Relaxed structures: CsTiCl3

In CsTiCl3, every Ti atom was replaced by Sc, Co or Zr. Each began in the structure of CsTiCl3, and the atoms and the lattice relaxed within its symmetry.

CsScCl3 (P63/mmc), held on the lattice of CsTiCl3, relaxed in PBE (VASP):
{"group": "P6_3/mmc", "cell": {"a": 7.641, "c": 5.656}, "sites": [["Cl", "6h", 0.1632, 0.3265, 0.25], ["Cs", "2d", "1/3", "2/3", 0.75], ["Sc", "2a", 0, 0, 0]]}
